Relaxed structures: ScGa2AlO6

In ScGa2AlO6, every O atom was replaced by S or Se. Each began in the structure of ScGa2AlO6, and the atoms and the lattice relaxed within its symmetry.

ScGa2AlO6 (R3), relaxed in LDA:
{"group": "R3", "cell": {"a": 4.971, "c": 13.448}, "sites": [["Al", "3a", 0, 0, 0.8488], ["Ga", "3a", 0, 0, 0.1473], ["Ga", "3a", 0, 0, 0.6403], ["O", "9b", 0.0148, 0.299, 0.7539], ["O", "9b", 0.0227, 0.677, 0.9147], ["Sc", "3a", 0, 0, 0.3579]]}

ScGa2AlS6 (R3), relaxed in LDA:
{"group": "R3", "cell": {"a": 6.131, "c": 16.611}, "sites": [["Al", "3a", 0, 0, 0.1535], ["Ga", "3a", 0, 0, 0.3569], ["Ga", "3a", 0, 0, 0.8525], ["S", "9b", 0.0064, 0.6893, 0.7498], ["S", "9b", 0.0397, 0.3644, 0.9125], ["Sc", "3a", 0, 0, 0.6502]]}

ScGa2AlSe6 (R3), relaxed in LDA:
{"group": "R3", "cell": {"a": 6.465, "c": 17.501}, "sites": [["Al", "3a", 0, 0, 0.8463], ["Ga", "3a", 0, 0, 0.1477], ["Ga", "3a", 0, 0, 0.6439], ["Sc", "3a", 0, 0, 0.3493], ["Se", "9b", 0.0062, 0.3022, 0.7537], ["Se", "9b", 0.0246, 0.6733, 0.9172]]}
